Relaxed structures: Al2CO

Films of Al2CO with (11-20) faces were cut to different thicknesses. Each has the bulk's composition, and bare surfaces. The in-plane lattice was held at the bulk's, and all atoms relaxed.

The (11-20) surface of Al2CO (P-6m2), 3.5 Å film, relaxed in r2SCAN (VASP):
8
Lattice="4.0519 0 0 0 5.9634 0 0 0 14.7268" pbc="T T F"
C 0.253 3.098 6.183
Al 2.279 3.149 6.334
O 2.279 4.875 7.014
Al 0.253 4.781 7.122
Al 0.253 1.799 7.605
O 2.279 1.893 7.713
Al 2.279 0.167 8.392
C 0.253 0.116 8.544

The (11-20) surface of Al2CO (P-6m2), 5.2 Å film, relaxed in r2SCAN (VASP):
12
Lattice="4.0519 0 0 0 5.9634 0 0 0 16.4536" pbc="T T F"
C 0.253 2.942 6.397
Al 2.279 3.022 6.469
O 2.279 4.924 6.687
Al 0.253 4.826 6.751
C 0.253 0.109 8.227
Al 2.279 0.079 8.227
Al 0.253 2.075 8.227
O 2.279 2.09 8.227
Al 0.253 4.826 9.702
O 2.279 4.924 9.766
Al 2.279 3.022 9.985
C 0.253 2.942 10.057

The (11-20) surface of Al2CO (P-6m2), 6.9 Å film, relaxed in r2SCAN (VASP):
16
Lattice="4.0519 0 0 0 5.9634 0 0 0 18.1804" pbc="T T F"
C 0.253 2.949 6.323
Al 2.279 3.016 6.404
Al 0.253 4.772 6.937
O 2.279 4.839 6.901
Al 0.253 2.049 8.103
O 2.279 2.06 8.149
Al 2.279 0.083 8.328
C 0.253 0.11 8.355
C 0.253 3.091 9.825
Al 2.279 3.065 9.853
O 2.279 5.042 10.032
Al 0.253 5.031 10.077
Al 0.253 1.79 11.243
O 2.279 1.857 11.279
Al 2.279 0.034 11.777
C 0.253 5.931 11.858

The (11-20) surface of Al2CO (P-6m2), 8.6 Å film, relaxed in r2SCAN (VASP):
20
Lattice="4.0519 0 0 0 5.9634 0 0 0 19.9072" pbc="T T F"
C 0.253 2.902 6.386
Al 2.279 2.976 6.453
Al 0.253 4.763 6.846
O 2.279 4.833 6.797
Al 2.279 0.069 8.238
Al 0.253 2.049 8.204
O 2.279 2.054 8.247
C 0.253 0.089 8.259
Al 2.279 3.043 9.954
C 0.253 3.053 9.954
Al 0.253 5.034 9.954
O 2.279 5.057 9.954
C 0.253 0.089 11.649
Al 2.279 0.069 11.669
Al 0.253 2.049 11.704
O 2.279 2.054 11.66
Al 0.253 4.763 13.062
O 2.279 4.833 13.11
C 0.253 2.902 13.522
Al 2.279 2.976 13.454
